Computed properties of GaAlBi2 (Pmm2)

GaAlBi2 was built from GaAlSb2 (P-4m2; itself made from GaSb by substitution) by rearranging the Al and Ga atoms into a pattern of space group Pmm2, then replacing Sb by Bi.

Structure relaxed by r2SCAN in the program VASP. Relaxed separately: PBEsol (VASP) and the machine-learned potential PET-OMAD-S.

Computing times, on virtual CPUs of a shared Intel Xeon server
Method | k-points | One run
r2SCAN (VASP) | 6×6×2 | not given
r2SCAN (GPAW) | 6×6×2 | 6.4 min on 8 CPUs
PBEsol (VASP) | 6×6×2 | not given
PET-OMAD-S | n/a | under 1 s on 1 CPU
One run is the wall time to compute the 12-atom cell from scratch, at fixed geometry with those k-points, plus any analysis of its bands, orbitals and charges, which differs between methods.

The crystal is orthorhombic, Pmm2 (No. 25), with a = 4.508 Å, b = 4.509 Å, c = 18.978 Å. Its sites are Al 1a (0, 0, 0.0003), 1d (1/2, 1/2, 0.8332), 1d (1/2, 1/2, 0.4999); Ga 1d (1/2, 1/2, 0.1671), 1a (0, 0, 0.6665), 1a (0, 0, 0.3330); Bi 1b (0, 1/2, 0.9167), 1c (1/2, 0, 0.7498), 1b (0, 1/2, 0.5833), 1c (1/2, 0, 0.4164), 1b (0, 1/2, 0.2501), 1c (1/2, 0, 0.0837).

Property | r2SCAN | PBEsol | PET-OMAD-S
Formation energy (eV/atom) | −0.006 | 0.087 | 0.087
Volume per atom (Å³) | 32.15 | 31.90 | 31.88
Bulk modulus (GPa) | n/a | n/a | 41

It has no band gap in r2SCAN.

At 0 K, PET-OMAD-S finds no imaginary vibration in a supercell of 48 atoms.